Relaxed structures: C14H6Br2O2

Hydrostatic pressure was applied to C14H6Br2O2. The atoms and the lattice relaxed at each pressure.

C14H6Br2O2 (P-1), relaxed in rVV10:
{"group": "P-1", "cell": {"a": 7.213, "b": 7.939, "c": 11.19, "alpha": 73.78, "beta": 76.38, "gamma": 64.58}, "sites": [["Br", "2i", 0.1684, 0.2345, 0.8914], ["Br", "2i", 0.3602, 0.6203, 0.8817], ["C", "2i", 0.1993, 0.2431, 0.1416], ["C", "2i", 0.2063, 0.1294, 0.0649], ["C", "2i", 0.207, 0.291, 0.3492], ["C", "2i", 0.2171, 0.1656, 0.2699], ["C", "2i", 0.2318, 0.9396, 0.1131], ["C", "2i", 0.2395, 0.2018, 0.4889], ["C", "2i", 0.2415, 0.9733, 0.3216], ["C", "2i", 0.2488, 0.8632, 0.2403], ["C", "2i", 0.2592, 0.8922, 0.4561], ["C", "2i", 0.2636, 0.0009, 0.5359], ["C", "2i", 0.2742, 0.7043, 0.5096], ["C", "2i", 0.2924, 0.9202, 0.6626], ["C", "2i", 0.3024, 0.624, 0.6352], ["C", "2i", 0.3139, 0.7326, 0.7102], ["H", "2i", 0.1763, 0.392, 0.106], ["H", "2i", 0.2365, 0.8518, 0.0523], ["H", "2i", 0.2639, 0.6152, 0.455], ["H", "2i", 0.2646, 0.7159, 0.2747], ["H", "2i", 0.2962, 0.0073, 0.7212], ["H", "2i", 0.3144, 0.4782, 0.673], ["O", "2i", 0.1768, 0.4604, 0.3098], ["O", "2i", 0.2439, 0.3, 0.555]]}

C14H6Br2O2 (P-1), relaxed in r2SCAN+D3(BJ):
{"group": "P-1", "cell": {"a": 7.219, "b": 7.931, "c": 11.21, "alpha": 73.93, "beta": 76.7, "gamma": 64.77}, "sites": [["Br", "2i", 0.1696, 0.2306, 0.8972], ["Br", "2i", 0.3628, 0.6235, 0.8766], ["C", "2i", 0.1978, 0.2408, 0.1446], ["C", "2i", 0.2049, 0.1276, 0.0684], ["C", "2i", 0.2069, 0.2887, 0.3502], ["C", "2i", 0.2159, 0.1638, 0.2717], ["C", "2i", 0.2303, 0.9388, 0.1162], ["C", "2i", 0.2402, 0.9728, 0.3229], ["C", "2i", 0.2412, 0.1999, 0.4884], ["C", "2i", 0.2471, 0.8631, 0.2422], ["C", "2i", 0.2589, 0.8922, 0.4563], ["C", "2i", 0.265, 0.0002, 0.535], ["C", "2i", 0.2736, 0.7056, 0.5094], ["C", "2i", 0.2949, 0.9205, 0.6605], ["C", "2i", 0.3026, 0.6261, 0.6338], ["C", "2i", 0.3158, 0.7341, 0.7079], ["H", "2i", 0.1758, 0.3886, 0.1093], ["H", "2i", 0.2352, 0.8515, 0.0558], ["H", "2i", 0.2625, 0.6171, 0.4554], ["H", "2i", 0.2635, 0.7167, 0.2762], ["H", "2i", 0.3001, 0.0071, 0.718], ["H", "2i", 0.3142, 0.4814, 0.6714], ["O", "2i", 0.1763, 0.4562, 0.3116], ["O", "2i", 0.247, 0.2972, 0.5532]]}

C14H6Br2O2 (P-1), relaxed in HSE06+D3(BJ):
{"group": "P-1", "cell": {"a": 7.298, "b": 7.933, "c": 11.172, "alpha": 73.97, "beta": 77.19, "gamma": 65.32}, "sites": [["Br", "2i", 0.17, 0.2309, 0.8975], ["Br", "2i", 0.3578, 0.6267, 0.8779], ["C", "2i", 0.1979, 0.2404, 0.1449], ["C", "2i", 0.2044, 0.1281, 0.0682], ["C", "2i", 0.2083, 0.2876, 0.3506], ["C", "2i", 0.2162, 0.1633, 0.2719], ["C", "2i", 0.2296, 0.94, 0.1162], ["C", "2i", 0.2401, 0.9734, 0.323], ["C", "2i", 0.2411, 0.1995, 0.4891], ["C", "2i", 0.2467, 0.8644, 0.2423], ["C", "2i", 0.2585, 0.8928, 0.4569], ["C", "2i", 0.2642, 0.0002, 0.5359], ["C", "2i", 0.2736, 0.7069, 0.5098], ["C", "2i", 0.2924, 0.9215, 0.6616], ["C", "2i", 0.3011, 0.6282, 0.6345], ["C", "2i", 0.3129, 0.7358, 0.7094], ["H", "2i", 0.1762, 0.3878, 0.1097], ["H", "2i", 0.2342, 0.8529, 0.0556], ["H", "2i", 0.2628, 0.7182, 0.2764], ["H", "2i", 0.2638, 0.6181, 0.4553], ["H", "2i", 0.297, 0.0082, 0.7195], ["H", "2i", 0.3131, 0.4835, 0.672], ["O", "2i", 0.18, 0.4534, 0.312], ["O", "2i", 0.2462, 0.2963, 0.5539]]}

C14H6Br2O2 (P-1), at 2 GPa, relaxed in rVV10:
{"group": "P-1", "cell": {"a": 6.834, "b": 7.826, "c": 10.968, "alpha": 73.7, "beta": 75.0, "gamma": 64.56}, "sites": [["Br", "2i", 0.1644, 0.238, 0.8808], ["Br", "2i", 0.361, 0.6078, 0.8848], ["C", "2i", 0.2019, 0.2446, 0.1347], ["C", "2i", 0.205, 0.2913, 0.3476], ["C", "2i", 0.2114, 0.1299, 0.0554], ["C", "2i", 0.2204, 0.1648, 0.2651], ["C", "2i", 0.2344, 0.2006, 0.4897], ["C", "2i", 0.2415, 0.9368, 0.1029], ["C", "2i", 0.2468, 0.9697, 0.3162], ["C", "2i", 0.2581, 0.8583, 0.2322], ["C", "2i", 0.2615, 0.8871, 0.4531], ["C", "2i", 0.2623, 0.9967, 0.5357], ["C", "2i", 0.2752, 0.6971, 0.5062], ["C", "2i", 0.2901, 0.9141, 0.6646], ["C", "2i", 0.3036, 0.6145, 0.6338], ["C", "2i", 0.3139, 0.7234, 0.7112], ["H", "2i", 0.1735, 0.3965, 0.1001], ["H", "2i", 0.2492, 0.8484, 0.0397], ["H", "2i", 0.2633, 0.6085, 0.4499], ["H", "2i", 0.2756, 0.7088, 0.2664], ["H", "2i", 0.2911, 0.0017, 0.7257], ["H", "2i", 0.3157, 0.4668, 0.6714], ["O", "2i", 0.1729, 0.4632, 0.3085], ["O", "2i", 0.2337, 0.3002, 0.559]]}

C14H6Br2O2 (P-1), at 2 GPa, relaxed in r2SCAN+D3(BJ):
{"group": "P-1", "cell": {"a": 6.806, "b": 7.793, "c": 10.967, "alpha": 73.6, "beta": 75.04, "gamma": 64.69}, "sites": [["Br", "2i", 0.1662, 0.2339, 0.8856], ["Br", "2i", 0.364, 0.6091, 0.8821], ["C", "2i", 0.1999, 0.2429, 0.1371], ["C", "2i", 0.2036, 0.29, 0.3483], ["C", "2i", 0.2105, 0.1276, 0.0586], ["C", "2i", 0.2186, 0.1633, 0.2667], ["C", "2i", 0.2356, 0.1995, 0.4893], ["C", "2i", 0.2413, 0.9346, 0.1063], ["C", "2i", 0.2455, 0.9686, 0.3181], ["C", "2i", 0.2574, 0.8568, 0.235], ["C", "2i", 0.2611, 0.8863, 0.4543], ["C", "2i", 0.2635, 0.9957, 0.5357], ["C", "2i", 0.2748, 0.6968, 0.5076], ["C", "2i", 0.2927, 0.9138, 0.6637], ["C", "2i", 0.3044, 0.6145, 0.6344], ["C", "2i", 0.3163, 0.7234, 0.7107], ["H", "2i", 0.1717, 0.3943, 0.1023], ["H", "2i", 0.2503, 0.846, 0.0436], ["H", "2i", 0.2621, 0.6082, 0.4522], ["H", "2i", 0.2761, 0.7074, 0.2693], ["H", "2i", 0.295, 0.0014, 0.7236], ["H", "2i", 0.3161, 0.4673, 0.6723], ["O", "2i", 0.1703, 0.461, 0.3095], ["O", "2i", 0.2363, 0.2985, 0.5571]]}

C14H6Br2O2 (P-1), at 2 GPa, relaxed in HSE06+D3(BJ):
{"group": "P-1", "cell": {"a": 6.843, "b": 7.787, "c": 10.914, "alpha": 73.7, "beta": 75.44, "gamma": 65.07}, "sites": [["Br", "2i", 0.1665, 0.2349, 0.8855], ["Br", "2i", 0.3602, 0.611, 0.884], ["C", "2i", 0.2, 0.243, 0.1375], ["C", "2i", 0.2052, 0.2894, 0.3492], ["C", "2i", 0.2099, 0.1289, 0.0582], ["C", "2i", 0.2189, 0.1633, 0.2672], ["C", "2i", 0.2354, 0.1992, 0.4907], ["C", "2i", 0.2407, 0.9362, 0.106], ["C", "2i", 0.2456, 0.9694, 0.3183], ["C", "2i", 0.2574, 0.8581, 0.2348], ["C", "2i", 0.2609, 0.8869, 0.4551], ["C", "2i", 0.2628, 0.9957, 0.5371], ["C", "2i", 0.2751, 0.6977, 0.5081], ["C", "2i", 0.2905, 0.9144, 0.6655], ["C", "2i", 0.3034, 0.616, 0.6353], ["C", "2i", 0.3139, 0.7245, 0.7127], ["H", "2i", 0.1723, 0.3943, 0.1028], ["H", "2i", 0.249, 0.8478, 0.043], ["H", "2i", 0.2642, 0.6088, 0.4519], ["H", "2i", 0.2761, 0.7088, 0.2691], ["H", "2i", 0.2921, 0.0021, 0.726], ["H", "2i", 0.316, 0.4686, 0.6729], ["O", "2i", 0.1744, 0.4587, 0.3105], ["O", "2i", 0.2351, 0.2978, 0.5587]]}

C14H6Br2O2 (P-1), at 4 GPa, relaxed in rVV10:
{"group": "P-1", "cell": {"a": 6.608, "b": 7.752, "c": 10.825, "alpha": 73.78, "beta": 74.33, "gamma": 64.81}, "sites": [["Br", "2i", 0.1605, 0.241, 0.8753], ["Br", "2i", 0.362, 0.6011, 0.8864], ["C", "2i", 0.2021, 0.2463, 0.1313], ["C", "2i", 0.2041, 0.2915, 0.3474], ["C", "2i", 0.2129, 0.1313, 0.0502], ["C", "2i", 0.2219, 0.1649, 0.2628], ["C", "2i", 0.2324, 0.2, 0.4906], ["C", "2i", 0.2459, 0.9363, 0.0968], ["C", "2i", 0.2494, 0.9683, 0.3132], ["C", "2i", 0.2618, 0.9947, 0.5359], ["C", "2i", 0.2627, 0.8563, 0.2274], ["C", "2i", 0.2628, 0.8847, 0.4514], ["C", "2i", 0.2754, 0.6937, 0.504], ["C", "2i", 0.2892, 0.9111, 0.6662], ["C", "2i", 0.3047, 0.6097, 0.6328], ["C", "2i", 0.3144, 0.7188, 0.7118], ["H", "2i", 0.17, 0.3997, 0.0977], ["H", "2i", 0.2559, 0.8477, 0.0318], ["H", "2i", 0.2619, 0.6054, 0.4466], ["H", "2i", 0.2814, 0.7055, 0.2613], ["H", "2i", 0.2887, 0.9989, 0.7289], ["H", "2i", 0.317, 0.461, 0.67], ["O", "2i", 0.1713, 0.4649, 0.3085], ["O", "2i", 0.2297, 0.2999, 0.5619]]}

C14H6Br2O2 (P-1), at 4 GPa, relaxed in r2SCAN+D3(BJ):
{"group": "P-1", "cell": {"a": 6.584, "b": 7.704, "c": 10.821, "alpha": 92.97, "beta": 105.64, "gamma": 115.19}, "sites": [["Br", "2i", 0.0334, 0.3977, 0.8845], ["Br", "2i", 0.4005, 0.2372, 0.1205], ["C", "2i", 0.0321, 0.3069, 0.5059], ["C", "2i", 0.0349, 0.7187, 0.2882], ["C", "2i", 0.0855, 0.3906, 0.634], ["C", "2i", 0.1151, 0.8549, 0.7694], ["C", "2i", 0.1461, 0.8839, 0.5472], ["C", "2i", 0.1785, 0.9341, 0.8996], ["C", "2i", 0.2024, 0.911, 0.3345], ["C", "2i", 0.215, 0.9672, 0.6848], ["C", "2i", 0.2568, 0.9939, 0.464], ["C", "2i", 0.3415, 0.1289, 0.9469], ["C", "2i", 0.3844, 0.1633, 0.7359], ["C", "2i", 0.4327, 0.1994, 0.5099], ["C", "2i", 0.4463, 0.2444, 0.8668], ["C", "2i", 0.4941, 0.2907, 0.6524], ["H", "2i", 0.0173, 0.2955, 0.2649], ["H", "2i", 0.0996, 0.8454, 0.9638], ["H", "2i", 0.1345, 0.3953, 0.4494], ["H", "2i", 0.2218, 0.5391, 0.6717], ["H", "2i", 0.291, 0.9991, 0.273], ["H", "2i", 0.4314, 0.6025, 0.0991], ["O", "2i", 0.3675, 0.5367, 0.3089], ["O", "2i", 0.4696, 0.7009, 0.56]]}

C14H6Br2O2 (P-1), at 4 GPa, relaxed in HSE06+D3(BJ):
{"group": "P-1", "cell": {"a": 6.594, "b": 7.704, "c": 10.762, "alpha": 73.7, "beta": 74.54, "gamma": 65.2}, "sites": [["Br", "2i", 0.1627, 0.2385, 0.8792], ["Br", "2i", 0.3614, 0.6039, 0.8863], ["C", "2i", 0.2009, 0.2451, 0.1335], ["C", "2i", 0.2042, 0.2906, 0.3484], ["C", "2i", 0.2117, 0.1304, 0.0525], ["C", "2i", 0.2207, 0.1638, 0.2645], ["C", "2i", 0.2332, 0.1994, 0.4914], ["C", "2i", 0.2449, 0.9358, 0.0997], ["C", "2i", 0.2481, 0.9682, 0.3152], ["C", "2i", 0.2614, 0.8563, 0.23], ["C", "2i", 0.2621, 0.8847, 0.4535], ["C", "2i", 0.2624, 0.9941, 0.5373], ["C", "2i", 0.2759, 0.694, 0.5062], ["C", "2i", 0.2897, 0.9117, 0.6672], ["C", "2i", 0.305, 0.6107, 0.6347], ["C", "2i", 0.3146, 0.7197, 0.7137], ["H", "2i", 0.1697, 0.3982, 0.0996], ["H", "2i", 0.2549, 0.8471, 0.035], ["H", "2i", 0.2637, 0.6052, 0.4489], ["H", "2i", 0.2804, 0.7056, 0.2641], ["H", "2i", 0.2896, 0.9998, 0.7293], ["H", "2i", 0.3183, 0.4619, 0.6721], ["O", "2i", 0.1721, 0.4616, 0.31], ["O", "2i", 0.2308, 0.2985, 0.5613]]}

C14H6Br2O2 (P-1), at 6 GPa, relaxed in rVV10:
{"group": "P-1", "cell": {"a": 6.451, "b": 7.666, "c": 10.724, "alpha": 92.59, "beta": 106.15, "gamma": 114.6}, "sites": [["Br", "2i", 0.0406, 0.4034, 0.8878], ["Br", "2i", 0.4007, 0.2431, 0.128], ["C", "2i", 0.0305, 0.7156, 0.2874], ["C", "2i", 0.0335, 0.309, 0.503], ["C", "2i", 0.088, 0.3939, 0.6324], ["C", "2i", 0.1198, 0.8548, 0.7754], ["C", "2i", 0.1465, 0.8829, 0.5494], ["C", "2i", 0.184, 0.9358, 0.9068], ["C", "2i", 0.1977, 0.9092, 0.3325], ["C", "2i", 0.2181, 0.9671, 0.6884], ["C", "2i", 0.2549, 0.9934, 0.4637], ["C", "2i", 0.3456, 0.1321, 0.9529], ["C", "2i", 0.3878, 0.1647, 0.7384], ["C", "2i", 0.4306, 0.1997, 0.5086], ["C", "2i", 0.4497, 0.2473, 0.8706], ["C", "2i", 0.4953, 0.2917, 0.6525], ["H", "2i", 0.013, 0.2968, 0.2584], ["H", "2i", 0.1065, 0.8471, 0.9731], ["H", "2i", 0.1366, 0.3971, 0.4448], ["H", "2i", 0.2247, 0.5434, 0.6695], ["H", "2i", 0.2842, 0.9975, 0.2686], ["H", "2i", 0.4305, 0.5981, 0.0966], ["O", "2i", 0.3633, 0.5339, 0.3087], ["O", "2i", 0.4729, 0.7001, 0.5641]]}

C14H6Br2O2 (P-1), at 6 GPa, relaxed in r2SCAN+D3(BJ):
{"group": "P-1", "cell": {"a": 6.419, "b": 7.623, "c": 10.701, "alpha": 92.7, "beta": 106.15, "gamma": 114.54}, "sites": [["Br", "2i", 0.0375, 0.4028, 0.8862], ["Br", "2i", 0.4007, 0.2405, 0.1249], ["C", "2i", 0.032, 0.7152, 0.2873], ["C", "2i", 0.0345, 0.3094, 0.5044], ["C", "2i", 0.0877, 0.3942, 0.6333], ["C", "2i", 0.116, 0.8542, 0.773], ["C", "2i", 0.1451, 0.8822, 0.5483], ["C", "2i", 0.1808, 0.9348, 0.9042], ["C", "2i", 0.1994, 0.9087, 0.3329], ["C", "2i", 0.2155, 0.9664, 0.6869], ["C", "2i", 0.2549, 0.9924, 0.4635], ["C", "2i", 0.3436, 0.1307, 0.9507], ["C", "2i", 0.3856, 0.1635, 0.7373], ["C", "2i", 0.4308, 0.1988, 0.5087], ["C", "2i", 0.4479, 0.246, 0.869], ["C", "2i", 0.4936, 0.2908, 0.6521], ["H", "2i", 0.0172, 0.297, 0.2611], ["H", "2i", 0.1032, 0.8463, 0.97], ["H", "2i", 0.138, 0.3976, 0.447], ["H", "2i", 0.2241, 0.5436, 0.6707], ["H", "2i", 0.287, 0.9971, 0.2699], ["H", "2i", 0.4313, 0.5998, 0.0979], ["O", "2i", 0.3674, 0.5356, 0.3095], ["O", "2i", 0.4725, 0.7014, 0.5628]]}

C14H6Br2O2 (P-1), at 6 GPa, relaxed in HSE06+D3(BJ):
{"group": "P-1", "cell": {"a": 6.42, "b": 7.644, "c": 10.645, "alpha": 73.79, "beta": 73.94, "gamma": 65.42}, "sites": [["Br", "2i", 0.1591, 0.2418, 0.8751], ["Br", "2i", 0.3631, 0.5983, 0.8878], ["C", "2i", 0.2004, 0.2468, 0.1313], ["C", "2i", 0.2033, 0.2909, 0.3488], ["C", "2i", 0.2118, 0.1321, 0.0488], ["C", "2i", 0.2215, 0.164, 0.2631], ["C", "2i", 0.2321, 0.1988, 0.4926], ["C", "2i", 0.2472, 0.9361, 0.0951], ["C", "2i", 0.2495, 0.9673, 0.3132], ["C", "2i", 0.2622, 0.9925, 0.5379], ["C", "2i", 0.2628, 0.8829, 0.4525], ["C", "2i", 0.2638, 0.8552, 0.2264], ["C", "2i", 0.2759, 0.6913, 0.5048], ["C", "2i", 0.2894, 0.9093, 0.6688], ["C", "2i", 0.3065, 0.6069, 0.634], ["C", "2i", 0.3155, 0.7159, 0.7145], ["H", "2i", 0.1661, 0.4012, 0.0985], ["H", "2i", 0.2587, 0.8474, 0.0288], ["H", "2i", 0.2623, 0.6028, 0.4465], ["H", "2i", 0.2833, 0.7036, 0.2602], ["H", "2i", 0.2881, 0.9977, 0.7323], ["H", "2i", 0.3205, 0.4572, 0.6711], ["O", "2i", 0.1706, 0.4631, 0.3106], ["O", "2i", 0.2288, 0.2981, 0.564]]}

C14H6Br2O2 (P-1), at 8 GPa, relaxed in rVV10:
{"group": "P-1", "cell": {"a": 6.331, "b": 7.587, "c": 10.63, "alpha": 92.3, "beta": 106.6, "gamma": 113.99}, "sites": [["Br", "2i", 0.0431, 0.4064, 0.8887], ["Br", "2i", 0.4022, 0.2456, 0.1313], ["C", "2i", 0.0289, 0.7139, 0.287], ["C", "2i", 0.035, 0.3101, 0.5017], ["C", "2i", 0.0892, 0.3956, 0.6318], ["C", "2i", 0.119, 0.8549, 0.778], ["C", "2i", 0.1462, 0.8821, 0.5504], ["C", "2i", 0.1842, 0.9369, 0.9102], ["C", "2i", 0.1963, 0.9082, 0.3315], ["C", "2i", 0.2186, 0.9667, 0.6901], ["C", "2i", 0.2539, 0.9929, 0.4635], ["C", "2i", 0.3473, 0.1335, 0.9558], ["C", "2i", 0.3895, 0.1647, 0.7396], ["C", "2i", 0.4299, 0.1995, 0.508], ["C", "2i", 0.4518, 0.2482, 0.8724], ["C", "2i", 0.4955, 0.2918, 0.6524], ["H", "2i", 0.0157, 0.2966, 0.2558], ["H", "2i", 0.1067, 0.8489, 0.9776], ["H", "2i", 0.139, 0.3981, 0.443], ["H", "2i", 0.2257, 0.5456, 0.6687], ["H", "2i", 0.2823, 0.9966, 0.2667], ["H", "2i", 0.4292, 0.5965, 0.0956], ["O", "2i", 0.363, 0.533, 0.3088], ["O", "2i", 0.4736, 0.7004, 0.5658]]}

C14H6Br2O2 (P-1), at 8 GPa, relaxed in r2SCAN+D3(BJ):
{"group": "P-1", "cell": {"a": 6.289, "b": 7.567, "c": 10.602, "alpha": 92.43, "beta": 106.62, "gamma": 114.08}, "sites": [["Br", "2i", 0.0407, 0.4064, 0.8875], ["Br", "2i", 0.401, 0.2432, 0.1283], ["C", "2i", 0.0296, 0.7124, 0.2867], ["C", "2i", 0.0366, 0.3114, 0.5032], ["C", "2i", 0.0896, 0.3969, 0.6327], ["C", "2i", 0.117, 0.8536, 0.7761], ["C", "2i", 0.1444, 0.8808, 0.5492], ["C", "2i", 0.1827, 0.9355, 0.908], ["C", "2i", 0.1969, 0.9068, 0.3316], ["C", "2i", 0.2161, 0.9657, 0.6886], ["C", "2i", 0.2534, 0.9912, 0.4631], ["C", "2i", 0.3446, 0.1324, 0.9536], ["C", "2i", 0.3863, 0.1636, 0.7382], ["C", "2i", 0.4292, 0.198, 0.5077], ["C", "2i", 0.4485, 0.2476, 0.8706], ["C", "2i", 0.4931, 0.2907, 0.6517], ["H", "2i", 0.0167, 0.2981, 0.2577], ["H", "2i", 0.1065, 0.8473, 0.9753], ["H", "2i", 0.1411, 0.3992, 0.445], ["H", "2i", 0.226, 0.5469, 0.6696], ["H", "2i", 0.2834, 0.9952, 0.2674], ["H", "2i", 0.4327, 0.5972, 0.0975], ["O", "2i", 0.3674, 0.5349, 0.3099], ["O", "2i", 0.4746, 0.7024, 0.5652]]}
